Relaxed structures: TaFe2Ni9

One point defect at a time was put into TaFe2Ni9: Ta-on-Fe antisite; Ni vacancy (site 3 of 4). The perfect cell has 48 atoms. Its lattice was held, and the atoms relaxed.

TaFe2Ni9 (P4/mmm), spin-polarized, relaxed in PBEsol:
{"group": "P4/mmm", "cell": {"a": 3.548, "c": 10.569}, "sites": [["Fe", "2g", 0, 0, 0.3402], ["Ni", "1c", 0.5, 0.5, 0], ["Ni", "2e", 0, 0.5, 0.5], ["Ni", "2h", 0.5, 0.5, 0.3363], ["Ni", "4i", 0, 0.5, 0.1734], ["Ta", "1a", 0, 0, 0]]}

A neutral Ta-on-Fe antisite in TaFe2Ni9 (P4/mmm), 48-atom cell, spin-polarized, relaxed in PBEsol:
{"group": "I4mm", "cell": {"a": 7.096, "c": 21.137}, "sites": [["Fe", "2a", 0, 0, 0.3296], ["Fe", "2a", 0, 0, 0.6702], ["Fe", "2a", 0, 0, 0.8302], ["Fe", "4b", 0, 0.5, 0.1703], ["Fe", "4b", 0, 0.5, 0.3317], ["Ni", "8c", 0.2467, 0.2467, 0.6681], ["Ni", "8c", 0.2493, 0.2493, 0.8322], ["Ni", "8c", 0.2499, 0.2499, 0.4998], ["Ni", "8d", 0, 0.249, 0.4132], ["Ni", "8d", 0, 0.2493, 0.9135], ["Ni", "8d", 0, 0.2494, 0.7505], ["Ni", "8d", 0, 0.25, 0.5858], ["Ni", "8d", 0, 0.2535, 0.0853], ["Ni", "8d", 0, 0.2548, 0.2516], ["Ta", "2a", 0, 0, 0.0001], ["Ta", "2a", 0, 0, 0.1698], ["Ta", "2a", 0, 0, 0.4997], ["Ta", "4b", 0, 0.5, 0.4981]]}

A neutral Ta-on-Fe antisite in TaFe2Ni9 (P4/mmm), 48-atom cell, spin-polarized, relaxed in r2SCAN:
{"group": "I4mm", "cell": {"a": 7.124, "c": 21.282}, "sites": [["Fe", "2a", 0, 0, 0.3299], ["Fe", "2a", 0, 0, 0.6701], ["Fe", "2a", 0, 0, 0.8303], ["Fe", "4b", 0, 0.5, 0.1702], ["Fe", "4b", 0, 0.5, 0.3317], ["Ni", "8c", 0.247, 0.247, 0.668], ["Ni", "8c", 0.2493, 0.2493, 0.8323], ["Ni", "8c", 0.25, 0.25, 0.4999], ["Ni", "8d", 0, 0.249, 0.4136], ["Ni", "8d", 0, 0.2492, 0.9139], ["Ni", "8d", 0, 0.2494, 0.7505], ["Ni", "8d", 0, 0.2501, 0.5854], ["Ni", "8d", 0, 0.2529, 0.085], ["Ni", "8d", 0, 0.2541, 0.2515], ["Ta", "2a", 0, 0, 0.0002], ["Ta", "2a", 0, 0, 0.1694], ["Ta", "2a", 0, 0, 0.4997], ["Ta", "4b", 0, 0.5, 0.4982]]}

A neutral Ni vacancy (site 3 of 4) in TaFe2Ni9 (P4/mmm), 48-atom cell, spin-polarized, relaxed in PBEsol:
{"group": "I4mm", "cell": {"a": 7.096, "c": 21.137}, "sites": [["Fe", "8c", 0.2463, 0.2463, 0.4201], ["Fe", "8c", 0.2498, 0.2498, 0.0795], ["Ni", "2a", 0, 0, 0.0816], ["Ni", "2a", 0, 0, 0.2511], ["Ni", "2a", 0, 0, 0.5811], ["Ni", "2a", 0, 0, 0.7501], ["Ni", "2a", 0, 0, 0.9181], ["Ni", "4b", 0, 0.5, 0.0816], ["Ni", "4b", 0, 0.5, 0.2501], ["Ni", "4b", 0, 0.5, 0.4179], ["Ni", "8d", 0, 0.2486, 0.4993], ["Ni", "8d", 0, 0.2491, 0.3375], ["Ni", "8d", 0, 0.2499, 0.1634], ["Ni", "8d", 0, 0.25, 0.8371], ["Ni", "8d", 0, 0.2501, 0.6633], ["Ni", "8d", 0, 0.2505, 0.9995], ["Ta", "8c", 0.2499, 0.2499, 0.2504]]}

A neutral Ni vacancy (site 3 of 4) in TaFe2Ni9 (P4/mmm), 48-atom cell, spin-polarized, relaxed in r2SCAN:
{"group": "I4mm", "cell": {"a": 7.124, "c": 21.282}, "sites": [["Fe", "8c", 0.2447, 0.2447, 0.4199], ["Fe", "8c", 0.2497, 0.2497, 0.0797], ["Ni", "2a", 0, 0, 0.0815], ["Ni", "2a", 0, 0, 0.251], ["Ni", "2a", 0, 0, 0.5814], ["Ni", "2a", 0, 0, 0.7501], ["Ni", "2a", 0, 0, 0.918], ["Ni", "4b", 0, 0.5, 0.0819], ["Ni", "4b", 0, 0.5, 0.2498], ["Ni", "4b", 0, 0.5, 0.4178], ["Ni", "8d", 0, 0.2493, 0.4999], ["Ni", "8d", 0, 0.2498, 0.1636], ["Ni", "8d", 0, 0.2499, 0.837], ["Ni", "8d", 0, 0.25, 0.6636], ["Ni", "8d", 0, 0.25, 0.3367], ["Ni", "8d", 0, 0.2503, 0.9993], ["Ta", "8c", 0.2499, 0.2499, 0.2504]]}
